Relaxed structures: Sc3GaN4

Biaxial strain was applied to Sc3GaN4 in the (0001) plane. Positive strain is tensile. Indices refer to the conventional cell of the ordered crystal (R-3m). On the cubic axes of the simpler crystal in which Sc and Ga aren't told apart, (0001) is of the type {111}. The atoms and the rest of the lattice relaxed, so that the only stress is the imposed one.

Sc3GaN4 (R-3m), -1.2% biaxial strain in the (0001) plane, relaxed in PBEsol (VASP):
{"group": "R-3m", "cell": {"a": 3.099, "c": 30.425}, "sites": [["Ga", "3a", 0, 0, 0], ["N", "6c", 0, 0, 0.1238], ["N", "6c", 0, 0, 0.3722], ["Sc", "3b", 0, 0, 0.5], ["Sc", "6c", 0, 0, 0.2525]]}

Sc3GaN4 (R-3m), -2.4% biaxial strain in the (0001) plane, relaxed in PBEsol (VASP):
{"group": "R-3m", "cell": {"a": 3.062, "c": 30.599}, "sites": [["Ga", "3a", 0, 0, 0], ["N", "6c", 0, 0, 0.1238], ["N", "6c", 0, 0, 0.3721], ["Sc", "3b", 0, 0, 0.5], ["Sc", "6c", 0, 0, 0.2525]]}

Sc3GaN4 (R-3m), -3.6% biaxial strain in the (0001) plane, relaxed in PBEsol (VASP):
{"group": "R-3m", "cell": {"a": 3.024, "c": 30.776}, "sites": [["Ga", "3a", 0, 0, 0], ["N", "6c", 0, 0, 0.1238], ["N", "6c", 0, 0, 0.3721], ["Sc", "3b", 0, 0, 0.5], ["Sc", "6c", 0, 0, 0.2524]]}

Sc3GaN4 (R-3m), -3.6% biaxial strain in the (0001) plane, other dimensions held, relaxed in PBEsol (VASP):
{"group": "R-3m", "cell": {"a": 3.024, "c": 30.252}, "sites": [["Ga", "3a", 0, 0, 0], ["N", "6c", 0, 0, 0.1238], ["N", "6c", 0, 0, 0.372], ["Sc", "3b", 0, 0, 0.5], ["Sc", "6c", 0, 0, 0.2525]]}
